Relaxed structures: Ba2NBr

In Ba2NBr, every Ba atom was replaced by Ca or Sr. Each began in the structure of Ba2NBr, and the atoms and the lattice relaxed within its symmetry.

Ba2NBr (R-3m), relaxed in PBEsol (VASP):
{"group": "R-3m", "cell": {"a": 4.11, "c": 23.583}, "sites": [["Ba", "6c", 0, 0, 0.229], ["Br", "3a", 0, 0, 0], ["N", "3b", 0, 0, 0.5]]}

Sr2NBr (R-3m), held on the lattice of Ba2NBr, relaxed in PBEsol (VASP):
{"group": "R-3m", "cell": {"a": 4.11, "c": 23.583}, "sites": [["Br", "3a", 0, 0, 0], ["N", "3b", 0, 0, 0.5], ["Sr", "6c", 0, 0, 0.2244]]}
